Relaxed structures: K2TeS3

In K2TeS3, one Te atom in 4 was replaced by Se, Nb or Sb. All runs used one cell of 24 atoms, in which the atoms and the lattice relaxed.

K2TeS3 (P21/c), relaxed in r2SCAN (VASP):
{"group": "P2_1/c", "cell": {"a": 6.399, "b": 9.143, "c": 14.647, "beta": 115.2}, "sites": [["K", "4e", 0.0043, 0.1095, 0.2507], ["K", "4e", 0.3382, 0.6314, 0.5843], ["S", "4e", 0.0729, 0.6406, 0.9117], ["S", "4e", 0.184, 0.1622, 0.9399], ["S", "4e", 0.4708, 0.1581, 0.2182], ["Te", "4e", 0.2818, 0.1812, 0.5808]]}

K2TeS3 (P21/c), relaxed in PBEsol (VASP):
{"group": "P2_1/c", "cell": {"a": 6.317, "b": 8.908, "c": 14.597, "beta": 115.23}, "sites": [["K", "4e", 0.0031, 0.6155, 0.2534], ["K", "4e", 0.3379, 0.6299, 0.5842], ["S", "4e", 0.0858, 0.6286, 0.9159], ["S", "4e", 0.1824, 0.1644, 0.9385], ["S", "4e", 0.4648, 0.1643, 0.217], ["Te", "4e", 0.2772, 0.1702, 0.5777]]}

K2TeS3 (P21/c), relaxed in GAM (VASP):
{"group": "P2_1/c", "cell": {"a": 6.471, "b": 9.42, "c": 14.705, "beta": 114.97}, "sites": [["K", "4e", 0.0056, 0.1099, 0.259], ["K", "4e", 0.3403, 0.6332, 0.5844], ["S", "4e", 0.0634, 0.6518, 0.907], ["S", "4e", 0.1881, 0.1627, 0.9451], ["S", "4e", 0.4671, 0.1527, 0.2197], ["Te", "4e", 0.2825, 0.1922, 0.5858]]}

Se substituting for Te in K2TeS3 (P21/c), 1 in 4, relaxed in r2SCAN (VASP):
24
Lattice="6.3944 -0.0331 0.0272 -0.0486 9.1991 -0.001 0.1488 -0.0016 13.1692" pbc="T T T"
S 4.837 1.456 0.83
K 1.632 1.209 1.121
Se 1.204 6.396 1.071
S 5.467 5.906 1.184
S 1.588 7.701 2.807
K 4.819 3.586 3.286
K 4.807 8.177 3.306
S 1.624 3.135 3.706
S 4.279 1.282 5.431
Te 1.963 1.665 5.522
K 1.602 5.786 5.458
S 4.79 6.072 5.803
S 1.703 3.101 7.384
K 4.887 3.374 7.72
Te 4.526 7.497 7.675
S 2.209 7.859 7.764
S 4.875 6.026 9.495
K 1.666 0.987 9.841
K 1.687 5.602 9.949
S 4.876 1.392 10.306
S 1.173 3.248 11.988
Te 5.255 2.869 12.118
K 4.839 7.961 12.107
S 1.627 7.686 12.472

Se substituting for Te in K2TeS3 (P21/c), 1 in 4, relaxed in PBEsol (VASP):
24
Lattice="6.3158 -0.0408 0.0151 -0.0605 8.9365 -0.0081 0.1221 -0.0121 13.1511" pbc="T T T"
S 4.779 1.429 0.84
Se 1.152 6.11 0.997
K 1.608 1.165 1.115
S 5.322 5.621 1.099
S 1.532 7.396 2.758
K 4.719 7.884 3.225
K 4.766 3.423 3.333
S 1.618 2.963 3.735
K 1.57 5.599 5.447
S 4.27 1.122 5.476
Te 1.938 1.498 5.572
S 4.714 5.915 5.76
S 1.67 2.984 7.4
Te 4.44 7.383 7.604
K 4.81 3.278 7.7
S 2.105 7.737 7.687
S 4.766 5.909 9.441
K 1.639 1.001 9.895
K 1.625 5.479 9.858
S 4.818 1.404 10.306
S 1.194 3.256 12.027
Te 5.183 2.878 12.139
K 4.735 7.733 12.069
S 1.554 7.439 12.412

Se substituting for Te in K2TeS3 (P21/c), 1 in 4, relaxed in GAM (VASP):
24
Lattice="6.4613 -0.0219 0.0468 -0.0316 9.4875 0.0027 0.1903 0.0041 13.2454" pbc="T T T"
S 4.896 1.518 0.771
K 1.666 1.268 1.127
Se 1.226 6.698 1.18
S 5.577 6.211 1.288
S 1.591 8.023 2.877
K 4.936 3.707 3.202
K 4.836 8.438 3.46
S 1.698 3.305 3.691
S 4.313 1.44 5.404
Te 2.031 1.836 5.471
K 1.63 5.991 5.493
S 4.859 6.274 5.93
S 1.749 3.2 7.344
K 4.974 3.474 7.778
Te 4.579 7.628 7.811
S 2.294 7.999 7.89
S 4.933 6.166 9.598
K 1.758 1.036 9.765
K 1.704 5.796 10.153
S 4.989 1.389 10.353
S 1.183 3.247 11.983
Te 5.362 2.864 12.126
K 4.947 8.202 12.2
S 1.713 7.927 12.642

Nb substituting for Te in K2TeS3 (P21/c), 1 in 4, spin-polarized, relaxed in r2SCAN (VASP):
24
Lattice="6.4722 0.0248 0.0482 0.035 8.7855 -0.0868 0.1952 -0.1254 13.2351" pbc="T T T"
Nb 1.248 5.903 0.542
S 4.909 1.38 0.896
S 5.522 5.559 0.955
K 1.678 1.098 1.202
S 2.132 6.735 2.48
K 4.467 3.583 3.214
K 5.158 7.758 3.177
S 1.3 2.799 3.848
S 4.196 1.165 5.331
K 1.689 5.508 5.455
Te 1.884 1.404 5.65
S 4.938 5.799 5.756
S 1.741 2.904 7.487
K 4.982 3.119 7.642
Te 4.684 7.201 7.648
S 2.366 7.522 7.811
S 5.083 5.699 9.427
K 1.87 5.193 9.896
K 1.691 0.978 10.089
S 4.911 1.422 10.43
K 4.847 7.515 12.031
S 1.612 7.409 12.178
Te 5.299 2.761 12.338
S 2.223 3.801 12.873

Nb substituting for Te in K2TeS3 (P21/c), 1 in 4, spin-polarized, relaxed in PBEsol (VASP):
24
Lattice="6.3511 0.0284 0.0759 0.0394 8.6674 -0.0891 0.2485 -0.1276 13.1929" pbc="T T T"
Nb 1.176 5.766 0.496
S 4.814 1.371 0.941
S 5.321 5.446 0.913
K 1.644 1.063 1.212
S 2.034 6.544 2.455
K 5.02 7.6 3.15
K 4.592 3.449 3.312
S 1.463 2.744 3.848
S 4.274 1.051 5.44
K 1.714 5.422 5.458
Te 1.941 1.337 5.689
S 4.893 5.736 5.739
S 1.759 2.874 7.492
Te 4.635 7.192 7.601
K 4.932 3.115 7.678
S 2.301 7.51 7.755
S 5.009 5.694 9.403
K 1.859 5.181 9.825
K 1.694 1.022 10.103
S 4.854 1.457 10.428
K 4.799 7.473 11.992
S 1.617 7.299 12.141
Te 5.181 2.807 12.364
S 2.142 3.665 12.723

Nb substituting for Te in K2TeS3 (P21/c), 1 in 4, spin-polarized, relaxed in GAM (VASP):
24
Lattice="6.582 -0.0322 0.0715 -0.0436 9.1055 -0.0365 0.2468 -0.0557 13.2721" pbc="T T T"
S 2.079 4.391 0.015
Nb 1.132 6.33 0.696
S 4.979 1.422 0.819
S 5.535 5.845 1.081
K 1.695 1.254 1.156
S 1.92 7.298 2.608
K 4.705 3.635 3.204
K 5.04 8.007 3.321
S 1.467 2.918 3.858
S 4.296 1.255 5.37
K 1.682 5.686 5.42
Te 2.008 1.517 5.626
S 5.006 5.931 5.843
S 1.804 2.94 7.484
K 5.105 3.217 7.688
Te 4.721 7.276 7.73
S 2.43 7.58 7.855
S 5.134 5.83 9.514
K 1.728 0.792 9.898
K 1.865 5.394 10.12
S 5.021 1.418 10.437
K 4.846 7.748 12.122
Te 5.408 2.768 12.277
S 1.569 7.814 12.272

Sb substituting for Te in K2TeS3 (P21/c), 1 in 4, spin-polarized, relaxed in r2SCAN (VASP):
24
Lattice="6.4062 -0.0078 0.0206 -0.0115 9.1018 -0.0184 0.1347 -0.0269 13.3095" pbc="T T T"
S 4.892 1.453 0.817
Sb 1.137 6.31 0.998
K 1.678 1.189 1.137
S 5.244 5.817 1.165
S 1.684 7.619 2.904
K 4.806 3.542 3.34
K 4.871 8.077 3.36
S 1.614 3.063 3.773
S 4.296 1.251 5.494
K 1.636 5.718 5.528
Te 1.977 1.603 5.598
S 4.829 5.995 5.865
S 1.724 3.043 7.46
Te 4.566 7.426 7.732
K 4.917 3.317 7.783
S 2.252 7.807 7.819
S 4.897 5.953 9.553
K 1.723 0.984 9.998
K 1.703 5.52 9.963
S 4.95 1.433 10.434
S 1.193 3.276 12.179
K 4.843 7.876 12.159
Te 5.28 2.879 12.276
S 1.641 7.653 12.408

Sb substituting for Te in K2TeS3 (P21/c), 1 in 4, spin-polarized, relaxed in PBEsol (VASP):
24
Lattice="6.3062 -0.0379 0.0044 -0.0543 8.8187 -0.0482 0.099 -0.0703 13.28" pbc="T T T"
S 4.774 1.443 0.832
Sb 1.078 5.92 0.822
S 5.045 5.503 1.045
K 1.611 1.075 1.149
S 1.63 7.198 2.786
K 4.767 7.722 3.244
K 4.691 3.386 3.373
S 1.556 2.844 3.791
S 4.258 1.059 5.507
K 1.585 5.493 5.484
Te 1.921 1.39 5.634
S 4.727 5.79 5.801
S 1.673 2.886 7.463
Te 4.449 7.264 7.637
K 4.814 3.176 7.736
S 2.117 7.64 7.724
S 4.745 5.785 9.475
K 1.603 5.365 9.844
K 1.727 0.973 10.051
S 4.926 1.438 10.437
K 4.674 7.603 12.099
Te 5.14 2.885 12.319
S 1.196 3.318 12.285
S 1.507 7.371 12.295

Sb substituting for Te in K2TeS3 (P21/c), 1 in 4, spin-polarized, relaxed in GAM (VASP):
24
Lattice="6.4852 0.0204 0.0431 0.0286 9.4157 0.008 0.1829 0.0116 13.3611" pbc="T T T"
S 4.964 1.522 0.769
K 1.72 1.29 1.147
Sb 1.198 6.69 1.144
S 5.432 6.145 1.28
S 1.694 8.021 3.006
K 4.95 3.678 3.263
K 4.912 8.382 3.536
S 1.71 3.27 3.768
S 4.351 1.439 5.48
Te 2.065 1.81 5.558
K 1.679 5.956 5.57
S 4.921 6.231 5.988
S 1.785 3.175 7.431
K 5.026 3.459 7.847
Te 4.644 7.603 7.858
S 2.362 7.989 7.932
S 4.99 6.148 9.651
K 1.794 1.029 9.919
K 1.751 5.749 10.149
S 5.041 1.461 10.464
S 1.199 3.279 12.12
K 4.997 8.18 12.242
Te 5.405 2.909 12.258
S 1.774 7.958 12.568
